Relaxed structures: LaCu2InO4

Biaxial strain was applied to LaCu2InO4 in the (0001) plane. Positive strain is tensile. The atoms and the rest of the lattice relaxed, so that the only stress is the imposed one.

LaCu2InO4 (P-3m1), relaxed in AM05 (VASP):
{"group": "P-3m1", "cell": {"a": 3.607, "c": 11.34}, "sites": [["Cu", "2d", "1/3", "2/3", 0.259], ["In", "1b", 0, 0, 0.5], ["La", "1a", 0, 0, 0], ["O", "2d", "1/3", "2/3", 0.1002], ["O", "2d", "1/3", "2/3", 0.4187]]}

LaCu2InO4 (P-3m1), relaxed in OFR2 (VASP):
{"group": "P-3m1", "cell": {"a": 3.599, "c": 11.325}, "sites": [["Cu", "2d", "1/3", "2/3", 0.2595], ["In", "1b", 0, 0, 0.5], ["La", "1a", 0, 0, 0], ["O", "2d", "1/3", "2/3", 0.1006], ["O", "2d", "1/3", "2/3", 0.4193]]}

LaCu2InO4 (P-3m1), relaxed in HISS+SOC (our DFT code):
{"group": "P-3m1", "cell": {"a": 3.573, "c": 11.449}, "sites": [["Cu", "2d", "1/3", "2/3", 0.2606], ["In", "1b", 0, 0, 0.5], ["La", "1a", 0, 0, 0], ["O", "2d", "1/3", "2/3", 0.1025], ["O", "2d", "1/3", "2/3", 0.4197]]}

LaCu2InO4 (P-3m1), relaxed in vdW-DF-C09 (SIESTA):
{"group": "P-3m1", "cell": {"a": 3.61, "c": 11.401}, "sites": [["Cu", "2d", "1/3", "2/3", 0.2591], ["In", "1b", 0, 0, 0.5], ["La", "1a", 0, 0, 0], ["O", "2d", "1/3", "2/3", 0.0999], ["O", "2d", "1/3", "2/3", 0.419]]}

LaCu2InO4 (P-3m1), -3% biaxial strain in the (0001) plane, relaxed in HSE06 (our DFT code):
{"group": "P-3m1", "cell": {"a": 3.489, "c": 11.684}, "sites": [["Cu", "2d", "1/3", "2/3", 0.2602], ["In", "1b", 0, 0, 0.5], ["La", "1a", 0, 0, 0], ["O", "2d", "1/3", "2/3", 0.1047], ["O", "2d", "1/3", "2/3", 0.417]]}

LaCu2InO4 (P-3m1), -3% biaxial strain in the (0001) plane, relaxed in PBEsol (our DFT code):
{"group": "P-3m1", "cell": {"a": 3.494, "c": 11.553}, "sites": [["Cu", "2d", "1/3", "2/3", 0.2596], ["In", "1b", 0, 0, 0.5], ["La", "1a", 0, 0, 0], ["O", "2d", "1/3", "2/3", 0.1044], ["O", "2d", "1/3", "2/3", 0.4163]]}

LaCu2InO4 (P-3m1), -3% biaxial strain in the (0001) plane, relaxed in r2SCAN (our DFT code):
{"group": "P-3m1", "cell": {"a": 3.498, "c": 11.636}, "sites": [["Cu", "2d", "1/3", "2/3", 0.2606], ["In", "1b", 0, 0, 0.5], ["La", "1a", 0, 0, 0], ["O", "2d", "1/3", "2/3", 0.1057], ["O", "2d", "1/3", "2/3", 0.417]]}

LaCu2InO4 (P-3m1), -3% biaxial strain in the (0001) plane, relaxed in AM05 (VASP):
{"group": "P-3m1", "cell": {"a": 3.499, "c": 11.594}, "sites": [["Cu", "2d", "1/3", "2/3", 0.2592], ["In", "1b", 0, 0, 0.5], ["La", "1a", 0, 0, 0], ["O", "2d", "1/3", "2/3", 0.1038], ["O", "2d", "1/3", "2/3", 0.4161]]}

LaCu2InO4 (P-3m1), -3% biaxial strain in the (0001) plane, relaxed in r2SCAN+rVV10 (our DFT code):
{"group": "P-3m1", "cell": {"a": 3.483, "c": 11.626}, "sites": [["Cu", "2d", "1/3", "2/3", 0.2608], ["In", "1b", 0, 0, 0.5], ["La", "1a", 0, 0, 0], ["O", "2d", "1/3", "2/3", 0.1061], ["O", "2d", "1/3", "2/3", 0.4169]]}

LaCu2InO4 (P-3m1), -3% biaxial strain in the (0001) plane, relaxed in OFR2 (VASP):
{"group": "P-3m1", "cell": {"a": 3.491, "c": 11.589}, "sites": [["Cu", "2d", "1/3", "2/3", 0.2592], ["In", "1b", 0, 0, 0.5], ["La", "1a", 0, 0, 0], ["O", "2d", "1/3", "2/3", 0.1039], ["O", "2d", "1/3", "2/3", 0.4162]]}

LaCu2InO4 (P-3m1), -3% biaxial strain in the (0001) plane, relaxed in HISS+SOC (our DFT code):
{"group": "P-3m1", "cell": {"a": 3.466, "c": 11.686}, "sites": [["Cu", "2d", "1/3", "2/3", 0.261], ["In", "1b", 0, 0, 0.5], ["La", "1a", 0, 0, 0], ["O", "2d", "1/3", "2/3", 0.1058], ["O", "2d", "1/3", "2/3", 0.4173]]}

LaCu2InO4 (P-3m1), -1.5% biaxial strain in the (0001) plane, relaxed in HSE06 (our DFT code):
{"group": "P-3m1", "cell": {"a": 3.543, "c": 11.562}, "sites": [["Cu", "2d", "1/3", "2/3", 0.26], ["In", "1b", 0, 0, 0.5], ["La", "1a", 0, 0, 0], ["O", "2d", "1/3", "2/3", 0.103], ["O", "2d", "1/3", "2/3", 0.4182]]}

LaCu2InO4 (P-3m1), -1.5% biaxial strain in the (0001) plane, relaxed in PBEsol (our DFT code):
{"group": "P-3m1", "cell": {"a": 3.548, "c": 11.421}, "sites": [["Cu", "2d", "1/3", "2/3", 0.2594], ["In", "1b", 0, 0, 0.5], ["La", "1a", 0, 0, 0], ["O", "2d", "1/3", "2/3", 0.1025], ["O", "2d", "1/3", "2/3", 0.4176]]}

LaCu2InO4 (P-3m1), -1.5% biaxial strain in the (0001) plane, relaxed in r2SCAN (our DFT code):
{"group": "P-3m1", "cell": {"a": 3.553, "c": 11.507}, "sites": [["Cu", "2d", "1/3", "2/3", 0.2605], ["In", "1b", 0, 0, 0.5], ["La", "1a", 0, 0, 0], ["O", "2d", "1/3", "2/3", 0.1039], ["O", "2d", "1/3", "2/3", 0.4183]]}

LaCu2InO4 (P-3m1), -1.5% biaxial strain in the (0001) plane, relaxed in AM05 (VASP):
{"group": "P-3m1", "cell": {"a": 3.553, "c": 11.466}, "sites": [["Cu", "2d", "1/3", "2/3", 0.2591], ["In", "1b", 0, 0, 0.5], ["La", "1a", 0, 0, 0], ["O", "2d", "1/3", "2/3", 0.102], ["O", "2d", "1/3", "2/3", 0.4174]]}

LaCu2InO4 (P-3m1), -1.5% biaxial strain in the (0001) plane, relaxed in r2SCAN+rVV10 (our DFT code):
{"group": "P-3m1", "cell": {"a": 3.537, "c": 11.495}, "sites": [["Cu", "2d", "1/3", "2/3", 0.2606], ["In", "1b", 0, 0, 0.5], ["La", "1a", 0, 0, 0], ["O", "2d", "1/3", "2/3", 0.1042], ["O", "2d", "1/3", "2/3", 0.4183]]}

LaCu2InO4 (P-3m1), -1.5% biaxial strain in the (0001) plane, relaxed in OFR2 (VASP):
{"group": "P-3m1", "cell": {"a": 3.545, "c": 11.459}, "sites": [["Cu", "2d", "1/3", "2/3", 0.2591], ["In", "1b", 0, 0, 0.5], ["La", "1a", 0, 0, 0], ["O", "2d", "1/3", "2/3", 0.1021], ["O", "2d", "1/3", "2/3", 0.4176]]}

LaCu2InO4 (P-3m1), -1.5% biaxial strain in the (0001) plane, relaxed in HISS+SOC (our DFT code):
{"group": "P-3m1", "cell": {"a": 3.519, "c": 11.567}, "sites": [["Cu", "2d", "1/3", "2/3", 0.2608], ["In", "1b", 0, 0, 0.5], ["La", "1a", 0, 0, 0], ["O", "2d", "1/3", "2/3", 0.1042], ["O", "2d", "1/3", "2/3", 0.4185]]}

LaCu2InO4 (P-3m1), +1.5% biaxial strain in the (0001) plane, relaxed in HSE06 (our DFT code):
{"group": "P-3m1", "cell": {"a": 3.65, "c": 11.323}, "sites": [["Cu", "2d", "1/3", "2/3", 0.2598], ["In", "1b", 0, 0, 0.5], ["La", "1a", 0, 0, 0], ["O", "2d", "1/3", "2/3", 0.0997], ["O", "2d", "1/3", "2/3", 0.4207]]}

LaCu2InO4 (P-3m1), +1.5% biaxial strain in the (0001) plane, relaxed in PBEsol (our DFT code):
{"group": "P-3m1", "cell": {"a": 3.656, "c": 11.164}, "sites": [["Cu", "2d", "1/3", "2/3", 0.2592], ["In", "1b", 0, 0, 0.5], ["La", "1a", 0, 0, 0], ["O", "2d", "1/3", "2/3", 0.0988], ["O", "2d", "1/3", "2/3", 0.4204]]}

LaCu2InO4 (P-3m1), +1.5% biaxial strain in the (0001) plane, relaxed in r2SCAN (our DFT code):
{"group": "P-3m1", "cell": {"a": 3.661, "c": 11.253}, "sites": [["Cu", "2d", "1/3", "2/3", 0.2603], ["In", "1b", 0, 0, 0.5], ["La", "1a", 0, 0, 0], ["O", "2d", "1/3", "2/3", 0.1003], ["O", "2d", "1/3", "2/3", 0.4209]]}

LaCu2InO4 (P-3m1), +1.5% biaxial strain in the (0001) plane, relaxed in AM05 (VASP):
{"group": "P-3m1", "cell": {"a": 3.661, "c": 11.216}, "sites": [["Cu", "2d", "1/3", "2/3", 0.2589], ["In", "1b", 0, 0, 0.5], ["La", "1a", 0, 0, 0], ["O", "2d", "1/3", "2/3", 0.0984], ["O", "2d", "1/3", "2/3", 0.42]]}

LaCu2InO4 (P-3m1), +1.5% biaxial strain in the (0001) plane, relaxed in r2SCAN+rVV10 (our DFT code):
{"group": "P-3m1", "cell": {"a": 3.644, "c": 11.236}, "sites": [["Cu", "2d", "1/3", "2/3", 0.2605], ["In", "1b", 0, 0, 0.5], ["La", "1a", 0, 0, 0], ["O", "2d", "1/3", "2/3", 0.1006], ["O", "2d", "1/3", "2/3", 0.421]]}

LaCu2InO4 (P-3m1), +1.5% biaxial strain in the (0001) plane, relaxed in OFR2 (VASP):
{"group": "P-3m1", "cell": {"a": 3.653, "c": 11.188}, "sites": [["Cu", "2d", "1/3", "2/3", 0.2598], ["In", "1b", 0, 0, 0.5], ["La", "1a", 0, 0, 0], ["O", "2d", "1/3", "2/3", 0.0989], ["O", "2d", "1/3", "2/3", 0.4211]]}

LaCu2InO4 (P-3m1), +1.5% biaxial strain in the (0001) plane, relaxed in HISS+SOC (our DFT code):
{"group": "P-3m1", "cell": {"a": 3.626, "c": 11.333}, "sites": [["Cu", "2d", "1/3", "2/3", 0.2605], ["In", "1b", 0, 0, 0.5], ["La", "1a", 0, 0, 0], ["O", "2d", "1/3", "2/3", 0.1009], ["O", "2d", "1/3", "2/3", 0.4209]]}

LaCu2InO4 (P-3m1), +3% biaxial strain in the (0001) plane, relaxed in HSE06 (our DFT code):
{"group": "P-3m1", "cell": {"a": 3.704, "c": 11.206}, "sites": [["Cu", "2d", "1/3", "2/3", 0.2597], ["In", "1b", 0, 0, 0.5], ["La", "1a", 0, 0, 0], ["O", "2d", "1/3", "2/3", 0.0981], ["O", "2d", "1/3", "2/3", 0.422]]}

LaCu2InO4 (P-3m1), +3% biaxial strain in the (0001) plane, relaxed in PBEsol (our DFT code):
{"group": "P-3m1", "cell": {"a": 3.71, "c": 11.039}, "sites": [["Cu", "2d", "1/3", "2/3", 0.2592], ["In", "1b", 0, 0, 0.5], ["La", "1a", 0, 0, 0], ["O", "2d", "1/3", "2/3", 0.097], ["O", "2d", "1/3", "2/3", 0.4218]]}

LaCu2InO4 (P-3m1), +3% biaxial strain in the (0001) plane, relaxed in r2SCAN (our DFT code):
{"group": "P-3m1", "cell": {"a": 3.715, "c": 11.129}, "sites": [["Cu", "2d", "1/3", "2/3", 0.2602], ["In", "1b", 0, 0, 0.5], ["La", "1a", 0, 0, 0], ["O", "2d", "1/3", "2/3", 0.0986], ["O", "2d", "1/3", "2/3", 0.4222]]}

LaCu2InO4 (P-3m1), +3% biaxial strain in the (0001) plane, relaxed in AM05 (VASP):
{"group": "P-3m1", "cell": {"a": 3.715, "c": 11.095}, "sites": [["Cu", "2d", "1/3", "2/3", 0.2588], ["In", "1b", 0, 0, 0.5], ["La", "1a", 0, 0, 0], ["O", "2d", "1/3", "2/3", 0.0967], ["O", "2d", "1/3", "2/3", 0.4213]]}

LaCu2InO4 (P-3m1), +3% biaxial strain in the (0001) plane, relaxed in r2SCAN+rVV10 (our DFT code):
{"group": "P-3m1", "cell": {"a": 3.698, "c": 11.109}, "sites": [["Cu", "2d", "1/3", "2/3", 0.2604], ["In", "1b", 0, 0, 0.5], ["La", "1a", 0, 0, 0], ["O", "2d", "1/3", "2/3", 0.0989], ["O", "2d", "1/3", "2/3", 0.4224]]}

LaCu2InO4 (P-3m1), +3% biaxial strain in the (0001) plane, relaxed in OFR2 (VASP):
{"group": "P-3m1", "cell": {"a": 3.707, "c": 11.057}, "sites": [["Cu", "2d", "1/3", "2/3", 0.2598], ["In", "1b", 0, 0, 0.5], ["La", "1a", 0, 0, 0], ["O", "2d", "1/3", "2/3", 0.0971], ["O", "2d", "1/3", "2/3", 0.4227]]}

LaCu2InO4 (P-3m1), +3% biaxial strain in the (0001) plane, relaxed in HISS+SOC (our DFT code):
{"group": "P-3m1", "cell": {"a": 3.68, "c": 11.218}, "sites": [["Cu", "2d", "1/3", "2/3", 0.2604], ["In", "1b", 0, 0, 0.5], ["La", "1a", 0, 0, 0], ["O", "2d", "1/3", "2/3", 0.0993], ["O", "2d", "1/3", "2/3", 0.4222]]}

LaCu2InO4 (P-3m1), +3% biaxial strain in the (0001) plane, relaxed in vdW-DF-C09 (SIESTA):
{"group": "P-3m1", "cell": {"a": 3.718, "c": 11.135}, "sites": [["Cu", "2d", "1/3", "2/3", 0.259], ["In", "1b", 0, 0, 0.5], ["La", "1a", 0, 0, 0], ["O", "2d", "1/3", "2/3", 0.0962], ["O", "2d", "1/3", "2/3", 0.422]]}

LaCu2InO4 (P-3m1), +3% biaxial strain in the (0001) plane, other dimensions held, relaxed in HSE06 (our DFT code):
{"group": "P-3m1", "cell": {"a": 3.704, "c": 11.442}, "sites": [["Cu", "2d", "1/3", "2/3", 0.2592], ["In", "1b", 0, 0, 0.5], ["La", "1a", 0, 0, 0], ["O", "2d", "1/3", "2/3", 0.0991], ["O", "2d", "1/3", "2/3", 0.42]]}

LaCu2InO4 (P-3m1), +3% biaxial strain in the (0001) plane, other dimensions held, relaxed in PBEsol (our DFT code):
{"group": "P-3m1", "cell": {"a": 3.71, "c": 11.291}, "sites": [["Cu", "2d", "1/3", "2/3", 0.2585], ["In", "1b", 0, 0, 0.5], ["La", "1a", 0, 0, 0], ["O", "2d", "1/3", "2/3", 0.0982], ["O", "2d", "1/3", "2/3", 0.4191]]}

LaCu2InO4 (P-3m1), +3% biaxial strain in the (0001) plane, other dimensions held, relaxed in r2SCAN (our DFT code):
{"group": "P-3m1", "cell": {"a": 3.715, "c": 11.379}, "sites": [["Cu", "2d", "1/3", "2/3", 0.2596], ["In", "1b", 0, 0, 0.5], ["La", "1a", 0, 0, 0], ["O", "2d", "1/3", "2/3", 0.0998], ["O", "2d", "1/3", "2/3", 0.4199]]}

LaCu2InO4 (P-3m1), +3% biaxial strain in the (0001) plane, other dimensions held, relaxed in AM05 (VASP):
{"group": "P-3m1", "cell": {"a": 3.715, "c": 11.34}, "sites": [["Cu", "2d", "1/3", "2/3", 0.2581], ["In", "1b", 0, 0, 0.5], ["La", "1a", 0, 0, 0], ["O", "2d", "1/3", "2/3", 0.0978], ["O", "2d", "1/3", "2/3", 0.4188]]}

LaCu2InO4 (P-3m1), +3% biaxial strain in the (0001) plane, other dimensions held, relaxed in r2SCAN+rVV10 (our DFT code):
{"group": "P-3m1", "cell": {"a": 3.698, "c": 11.365}, "sites": [["Cu", "2d", "1/3", "2/3", 0.2598], ["In", "1b", 0, 0, 0.5], ["La", "1a", 0, 0, 0], ["O", "2d", "1/3", "2/3", 0.1001], ["O", "2d", "1/3", "2/3", 0.4201]]}

LaCu2InO4 (P-3m1), +3% biaxial strain in the (0001) plane, other dimensions held, relaxed in OFR2 (VASP):
{"group": "P-3m1", "cell": {"a": 3.707, "c": 11.323}, "sites": [["Cu", "2d", "1/3", "2/3", 0.2585], ["In", "1b", 0, 0, 0.5], ["La", "1a", 0, 0, 0], ["O", "2d", "1/3", "2/3", 0.098], ["O", "2d", "1/3", "2/3", 0.4195]]}

LaCu2InO4 (P-3m1), +3% biaxial strain in the (0001) plane, other dimensions held, relaxed in HISS+SOC (our DFT code):
{"group": "P-3m1", "cell": {"a": 3.68, "c": 11.449}, "sites": [["Cu", "2d", "1/3", "2/3", 0.2599], ["In", "1b", 0, 0, 0.5], ["La", "1a", 0, 0, 0], ["O", "2d", "1/3", "2/3", 0.1002], ["O", "2d", "1/3", "2/3", 0.4204]]}
